Sr2HfZrSb4 (P2/m)

This crystal was modelled from Ca2HfZrSb4 (P2/m) by replacing Ca by Sr.

We optimised the atoms and lattice with plane-wave r2SCAN in VASP, keeping the symmetry. For comparison we relaxed it with PBEsol (VASP) and the machine-learned potential PET-MAD-S 1.6.

Computing times, on virtual CPUs of a shared AMD EPYC server
Method | k-points | One run
r2SCAN (VASP) | 5×8×5 | not given
r2SCAN (GPAW) | 5×8×5 | 11 min on 8 CPUs
PBEsol (VASP) | 5×8×5 | not given
SCAN+rVV10 (VASP) | 5×8×5 | not given
HSE06 (VASP) | 4×8×4 | not given
PET-MAD-S 1.6 | n/a | under 1 s on 1 CPU
One run is the wall time to compute the 8-atom cell from scratch, at fixed geometry with those k-points, plus any analysis of its bands, orbitals and charges, which differs between methods. HSE06 (VASP) takes its exact exchange from every second k-point along each axis.

The density of states is a broadened average over interpolated bands, and can be 20% or more from the value at the Fermi level itself.

Method | Formation energy (eV/atom) | Volume per atom (Å³) | Bulk modulus (GPa) | Density of states at E_F (states/eV per atom)
r2SCAN | −0.963 | 30.28 | n/a | 0.17
PBEsol | −0.792 | 29.02 | n/a | 0.22
PET-MAD-S 1.6 | −0.969 | 30.08 | 53 | n/a

It has no band gap in r2SCAN, and the states at the Fermi level are mainly Zr d, Sb p and Hf d. It has none in HSE06 either.

At 0 K, PET-MAD-S 1.6 finds no imaginary vibration in a supercell of 16 atoms.

data_Sr2HfZrSb4
_symmetry_space_group_name_H-M 'P2/m'
_symmetry_Int_Tables_number 10
_cell_length_a 7.447
_cell_length_b 4.297
_cell_length_c 7.966
_cell_angle_alpha 90
_cell_angle_beta 108.13
_cell_angle_gamma 90
loop_
_atom_site_label
_atom_site_fract_x
_atom_site_fract_y
_atom_site_fract_z
Sr1 0 0 0
Sr2 0.5 0.5 0
Zr1 0.5 0 0.5
Sb1 0.235 0 0.7119
Sb2 0.2599 0.5 0.2868
Hf1 0 0.5 0.5